Relaxed structures: Sc2Ni6Si

Films of Sc2Ni6Si were cut with (001), (100) or (110) faces. Each has the bulk's composition, and bare surfaces. Indices refer to the conventional cell of the ordered crystal (C2/m). The in-plane lattice was held at the bulk's, and all atoms relaxed.

Sc2Ni6Si (C2/m), relaxed in PBEsol:
{"group": "C2/m", "cell": {"a": 8.506, "b": 5.018, "c": 5.497, "beta": 103.19}, "sites": [["Ni", "4i", 0.1246, 0, 0.6858], ["Ni", "8j", 0.1305, 0.2605, 0.3268], ["Sc", "4i", 0.1473, 0.5, 0.8527], ["Si", "2a", 0, 0, 0]]}

Sc2Ni6Si (C2/m), relaxed in r2SCAN+rVV10:
{"group": "C2/m", "cell": {"a": 8.514, "b": 5.021, "c": 5.503, "beta": 103.12}, "sites": [["Ni", "4i", 0.1242, 0, 0.685], ["Ni", "8j", 0.1306, 0.2602, 0.3271], ["Sc", "4i", 0.1471, 0.5, 0.8529], ["Si", "2a", 0, 0, 0]]}

The (001) surface of Sc2Ni6Si (C2/m), 10.7 Å film, relaxed in r2SCAN:
18
Lattice="4.9594 -0.0041 0 -2.4026 4.3385 0 0 0 21.8509" pbc="T T F"
Ni -1.051 2.12 6.552
Ni -2.226 4.234 6.564
Ni 0.192 4.229 6.552
Sc 1.422 2.082 7.533
Si 3.873 0.637 8.255
Sc -1.047 3.539 8.985
Ni 2.614 1.379 9.926
Ni 0.189 1.408 9.992
Ni 1.416 3.488 9.992
Ni 1.514 0.509 11.858
Ni 4.048 0.533 11.925
Ni 2.843 2.764 11.858
Sc 0.347 2.717 12.866
Si 2.789 1.276 13.596
Sc -2.122 4.173 14.318
Ni -0.893 2.027 15.299
Ni 1.526 2.021 15.287
Ni 0.351 4.135 15.299

The (001) surface of Sc2Ni6Si (C2/m), 10.7 Å film, relaxed in PBEsol:
18
Lattice="4.9382 0.0003 0 -2.3886 4.3221 0 0 0 21.8509" pbc="T T F"
Ni -1.044 2.114 6.571
Ni -2.209 4.216 6.583
Ni 0.194 4.213 6.571
Sc 1.417 2.077 7.545
Si 3.858 0.637 8.267
Sc -1.044 3.529 8.994
Ni 2.598 1.381 9.926
Ni 0.185 1.41 10
Ni 1.405 3.479 10
Ni 1.512 0.502 11.851
Ni 4.037 0.532 11.925
Ni 2.841 2.756 11.851
Sc 0.352 2.706 12.857
Si 2.777 1.275 13.584
Sc -2.109 4.157 14.306
Ni -0.886 2.022 15.28
Ni 1.518 2.018 15.268
Ni 0.352 4.12 15.28

The (001) surface of Sc2Ni6Si (C2/m), 10.7 Å film, relaxed in r2SCAN+rVV10:
18
Lattice="4.9423 -0.0008 0 -2.3914 4.3252 0 0 0 21.8509" pbc="T T F"
Ni -1.049 2.115 6.556
Ni -2.219 4.223 6.569
Ni 0.192 4.22 6.556
Sc 1.415 2.08 7.541
Si 3.857 0.639 8.261
Sc -1.046 3.532 8.991
Ni 2.601 1.38 9.928
Ni 0.184 1.409 9.999
Ni 1.406 3.482 9.999
Ni 1.514 0.504 11.852
Ni 4.039 0.532 11.922
Ni 2.843 2.756 11.852
Sc 0.352 2.707 12.859
Si 2.783 1.273 13.59
Sc -2.109 4.158 14.31
Ni -0.886 2.019 15.295
Ni 1.525 2.015 15.282
Ni 0.356 4.123 15.295

The (100) surface of Sc2Ni6Si (C2/m), 8.3 Å film, relaxed in r2SCAN:
18
Lattice="5.5225 0 0 0 5.0323 0 0 0 19.5803" pbc="T T F"
Sc 5.357 0 6.514
Ni 2.519 1.173 6.7
Ni 2.519 3.859 6.7
Ni 4.426 2.516 6.832
Si 0.961 2.516 7.629
Ni 4.956 1.203 8.79
Ni 2.931 2.516 8.758
Ni 4.956 3.83 8.79
Sc 2.061 0 8.924
Sc 0.864 2.516 10.656
Ni 5.517 0 10.822
Ni 3.491 1.313 10.79
Ni 3.491 3.719 10.79
Si 1.964 0 11.951
Ni 4.021 0 12.749
Ni 0.406 1.343 12.88
Ni 0.406 3.689 12.88
Sc 3.09 2.516 13.067

The (100) surface of Sc2Ni6Si (C2/m), 8.3 Å film, relaxed in PBEsol:
18
Lattice="5.4967 0 0 0 5.0184 0 0 0 19.5803" pbc="T T F"
Sc 5.325 0 6.529
Ni 2.505 1.167 6.715
Ni 2.505 3.851 6.715
Ni 4.408 2.509 6.83
Si 0.955 2.509 7.641
Ni 4.928 1.197 8.79
Ni 2.913 2.509 8.768
Ni 4.928 3.821 8.79
Sc 2.055 0 8.931
Sc 0.857 2.509 10.649
Ni 5.495 0 10.812
Ni 3.48 1.312 10.79
Ni 3.48 3.706 10.79
Si 1.957 0 11.94
Ni 4 0 12.75
Ni 0.406 1.342 12.866
Ni 0.406 3.676 12.866
Sc 3.083 2.509 13.051

The (100) surface of Sc2Ni6Si (C2/m), 8.3 Å film, relaxed in r2SCAN+rVV10:
18
Lattice="5.5028 0 0 0 5.0208 0 0 0 19.5803" pbc="T T F"
Sc 5.344 0 6.511
Ni 2.517 1.169 6.709
Ni 2.517 3.852 6.709
Ni 4.414 2.51 6.833
Si 0.96 2.51 7.636
Ni 4.936 1.198 8.79
Ni 2.922 2.51 8.764
Ni 4.936 3.823 8.79
Sc 2.055 0 8.93
Sc 0.859 2.51 10.65
Ni 5.495 0 10.816
Ni 3.481 1.312 10.791
Ni 3.481 3.708 10.791
Si 1.954 0 11.944
Ni 4.003 0 12.747
Ni 0.398 1.341 12.871
Ni 0.398 3.679 12.871
Sc 3.073 2.51 13.07

The (110) surface of Sc2Ni6Si (C2/m), 8.6 Å film, relaxed in r2SCAN:
18
Lattice="5.5225 -0.0023 0 -0.977 4.8622 0 0 0 20.6479" pbc="T T F"
Ni 1.623 2.998 6.631
Sc 1.015 0.275 6.757
Ni 4.041 0.996 7.607
Ni 3.597 3.503 7.67
Si 0.028 2.62 8.16
Ni 2.004 1.72 8.687
Ni 1.593 4.259 8.715
Sc 5.385 0.094 9.696
Ni 3.993 2.348 9.852
Ni 2.504 0.62 10.796
Sc 1.111 2.874 10.952
Ni 3.926 3.572 11.933
Ni 4.492 1.248 11.96
Si 0.946 0.35 12.488
Ni 2.456 1.972 13.041
Ni 1.922 4.328 12.978
Sc -0.042 2.696 13.891
Ni 3.896 4.833 14.017

The (110) surface of Sc2Ni6Si (C2/m), 8.6 Å film, relaxed in PBEsol:
18
Lattice="5.4967 0 0 -0.9704 4.8419 0 0 0 20.6479" pbc="T T F"
Ni 1.617 2.949 6.642
Sc 1.034 0.264 6.774
Ni 4.02 0.996 7.596
Ni 3.593 3.495 7.66
Si 0.031 2.604 8.178
Ni 1.997 1.696 8.7
Ni 1.605 4.227 8.727
Sc 5.356 0.099 9.694
Ni 3.966 2.352 9.852
Ni 2.501 0.607 10.796
Sc 1.111 2.86 10.954
Ni 4.471 1.262 11.948
Ni 3.892 3.574 11.921
Si 0.939 0.355 12.47
Ni 1.904 4.305 12.988
Ni 2.448 1.962 13.051
Sc -0.063 2.695 13.874
Ni 4.85 0.01 14.006

The (110) surface of Sc2Ni6Si (C2/m), 8.6 Å film, relaxed in r2SCAN+rVV10:
18
Lattice="5.5028 0.0027 0 -0.9691 4.8464 0 0 0 20.6479" pbc="T T F"
Ni 1.628 2.97 6.637
Sc 1.019 0.269 6.756
Ni 4.022 1 7.601
Ni 3.591 3.497 7.667
Si 0.033 2.609 8.168
Ni 2.001 1.707 8.696
Ni 1.602 4.238 8.723
Sc 5.366 0.1 9.695
Ni 3.974 2.351 9.851
Ni 2.501 0.614 10.797
Sc 1.11 2.865 10.953
Ni 3.905 3.573 11.925
Ni 4.475 1.258 11.952
Si 0.94 0.353 12.48
Ni 2.453 1.965 13.047
Ni 1.915 4.314 12.981
Sc -0.046 2.693 13.892
Ni 3.879 4.841 14.011
